PtCoNiCu3 (Cm)

This crystal was modelled from PtNi2Cu3 (Amm2; itself made from Ni by substitution) by replacing 50% of the Ni by Co in an ordered pattern.

How was it computed?
VASP relaxed the cell in r2SCAN, with PBE PAW potentials (Co, Ni, Cu, Pt), a 500 eV cutoff, Gaussian smearing of 0.1 eV. A copy was also relaxed with PBEsol (VASP) and the machine-learned potential MACE-MPA-0.

Computing times, on virtual CPUs of a shared Intel Xeon server
Method | k-points | One run
r2SCAN (VASP) | 7×7×5 | not given
PBEsol (VASP) | 7×7×5 | not given
MS0 (VASP) | 7×7×5 | not given
MACE-MPA-0 | n/a | under 1 s on 1 CPU
PBEsol+DMFT (w2dynamics) | 8×8×6 | 19 min on 16 CPUs
One run is the wall time to compute the 12-atom cell from scratch, at fixed geometry with those k-points, plus any analysis of its bands, orbitals and charges, which differs between methods. DMFT's k-points and times are for primitive cells, which can have fewer atoms, and one run covers its bands and all the iterations of its loop.

r2SCAN tends to overstate a metal's moments. The spins were started parallel, and another order may lie lower.

Where are the atoms?
The crystal is monoclinic (Cm). Its primitive cell in POSCAR format:
PtCoNiCu3
1.0
-0.0028 4.2481 2.6209
-0.0028 -4.2481 2.6209
6.5092 0 -1.3175
Co Ni Cu Pt
2 2 6 2
Direct
0.9549 0.9549 0.7973
0.2747 0.2747 0.0999
0.4486 0.4486 0.7914
0.7754 0.7754 0.105
0.4726 0.9679 0.8857
0.9679 0.4726 0.8857
0.1397 0.6387 0.5591
0.6387 0.1397 0.5591
0.3012 0.8008 0.211
0.8008 0.3012 0.211
0.1124 0.1124 0.4469
0.6131 0.6131 0.4478

What does the calculation predict?
Method | Formation energy (eV/atom) | Spin moment per atom (μB) | Volume per atom (Å³) | Bulk modulus (GPa)
r2SCAN | 0.000 | 0.41 | 12.08 | n/a
PBEsol | 0.026 | 0.32 | 11.79 | n/a
MACE-MPA-0 | 0.006 | n/a | 12.43 | 169

It has no band gap in r2SCAN. Dynamical mean-field theory (PBEsol+DMFT in w2dynamics; U = 7.3 eV and J = 0.88 eV on Co d; U = 8.5 eV and J = 0.93 eV on Ni d) describes the paramagnet at 600 K. Such results depend on U and J. The paramagnet is a metal whose quasiparticles are damped, so its mass enhancement is rough. It has a mass enhancement of 3.3 and unscreened d moments of up to 1.3 μB.

What is known of its stability?
At 0 K, MACE-MPA-0 finds no imaginary vibration in a supercell of 48 atoms.